Relaxed structures: InGa3N4

Biaxial strain was applied to InGa3N4 in the (001) plane. Positive strain is tensile. The atoms and the rest of the lattice relaxed, so that the only stress is the imposed one.

InGa3N4 (P-4m2), -1.2% biaxial strain in the (001) plane, relaxed in PBEsol (VASP):
{"group": "P-4m2", "cell": {"a": 3.216, "c": 9.415}, "sites": [["Ga", "1b", 0.5, 0.5, 0], ["Ga", "2e", 0, 0, 0.236], ["In", "1c", 0.5, 0.5, 0.5], ["N", "2g", 0, 0.5, 0.1179], ["N", "2g", 0, 0.5, 0.6475]]}

InGa3N4 (P-4m2), +1.2% biaxial strain in the (001) plane, relaxed in PBEsol (VASP):
{"group": "P-4m2", "cell": {"a": 3.295, "c": 9.163}, "sites": [["Ga", "1b", 0.5, 0.5, 0], ["Ga", "2e", 0, 0, 0.2354], ["In", "1c", 0.5, 0.5, 0.5], ["N", "2g", 0, 0.5, 0.1176], ["N", "2g", 0, 0.5, 0.6482]]}

InGa3N4 (P-4m2), +2.4% biaxial strain in the (001) plane, relaxed in PBEsol (VASP):
{"group": "P-4m2", "cell": {"a": 3.334, "c": 9.031}, "sites": [["Ga", "1b", 0.5, 0.5, 0], ["Ga", "2e", 0, 0, 0.2351], ["In", "1c", 0.5, 0.5, 0.5], ["N", "2g", 0, 0.5, 0.1174], ["N", "2g", 0, 0.5, 0.6485]]}

InGa3N4 (P-4m2), +2.4% biaxial strain in the (001) plane, other dimensions held, relaxed in PBEsol (VASP):
{"group": "P-4m2", "cell": {"a": 3.334, "c": 9.292}, "sites": [["Ga", "1b", 0.5, 0.5, 0], ["Ga", "2e", 0, 0, 0.2357], ["In", "1c", 0.5, 0.5, 0.5], ["N", "2g", 0, 0.5, 0.1177], ["N", "2g", 0, 0.5, 0.6477]]}
